Crystal record: PtAlPb (Imma)

PtAlPb was modelled from PtCdPb (Imma; itself made from Au2Bi by substitution) by replacing Cd by Al.

How was it computed?
LDA: plane-wave DFT (VASP), gave the structure
PET-OMat-S: machine-learned potential, relaxed for itself

Computing times, on virtual CPUs of a shared server
Method | k-points | One run
LDA (VASP) | 8×8×8 | 2.8 min on 1 CPU
SCAN (VASP) | 8×8×8 | 14 min on 1 CPU
PET-OMat-S | n/a | under 1 s on 1 CPU
One run is the wall time to compute the 6-atom cell from scratch, at fixed geometry with those k-points, plus any analysis of its bands, orbitals and charges, which differs between methods.

A machine-learned potential finds that this structure, once disturbed, distorts and gains at least 34 meV per atom. The density of states is a broadened average over interpolated bands, and can be 20% or more from the value at the Fermi level itself.

Where are the atoms?
The crystal is orthorhombic (Imma). Its primitive cell in JSON:
{"lattice_angstrom": [[-3.0457, 2.8021, 3.322], [3.0457, -2.8021, 3.322], [3.0457, 2.8021, -3.322]], "species": ["Al", "Al", "Pt", "Pt", "Pb", "Pb"], "fractional": [[0.5, 0.5, 0.5], [0.5, 0.0, 0.0], [0.0, 0.5, 0.5], [0.5, 0.5, 0.0], [0.8842, 0.1342, 0.75], [0.1158, 0.8658, 0.25]]}

What is known of its stability?
At 0 K, PET-OMat-S finds it unstable, with imaginary vibration at the zone centre (down to 48i cm⁻¹).

What does the calculation predict?
Formation energy (eV/atom): LDA gives −0.364, PET-OMat-S gives −0.324
Volume per atom (Å³): LDA gives 18.90, PET-OMat-S gives 20.06
Bulk modulus (GPa): PET-OMat-S gives 90
Density of states at E_F (states/eV per atom): LDA gives 0.25

It has no band gap in LDA.